Relaxed structures: CuBr

The crystal structure of CuBr was changed from P63/mmc to I-4m2, wurtzite, zinc blende or P4/nmm. The composition was held, and the atoms and the lattice relaxed within each structure's symmetry.

CuBr (P63/mmc), unstable to distortion according to a learned potential, relaxed in PBE+D3(BJ) (GPAW):
{"group": "P6_3/mmc", "cell": {"a": 4.134, "c": 5.775}, "sites": [["Br", "2d", "1/3", "2/3", 0.75], ["Cu", "2b", 0, 0, 0.25]]}

CuBr (F-43m), started as I-4m2, relaxed in PBE+D3(BJ) (GPAW):
{"group": "F-43m", "cell": {"a": 5.65}, "sites": [["Br", "4a", 0, 0, 0], ["Cu", "4c", 0.25, 0.25, 0.25]]}

CuBr (P63mc), relaxed in PBE+D3(BJ) (GPAW):
{"group": "P6_3mc", "cell": {"a": 3.977, "c": 6.586}, "sites": [["Br", "2b", "1/3", "2/3", 0.3775], ["Cu", "2b", "1/3", "2/3", 0.0075]]}

CuBr (P4/nmm), relaxed in PBE+D3(BJ) (GPAW) (doubtful):
{"group": "P4/nmm", "origin": 2, "cell": {"a": 3.817, "c": 5.811}, "sites": [["Br", "2c", 0.25, 0.25, 0.7178], ["Cu", "2a", 0.25, 0.75, 0]]}
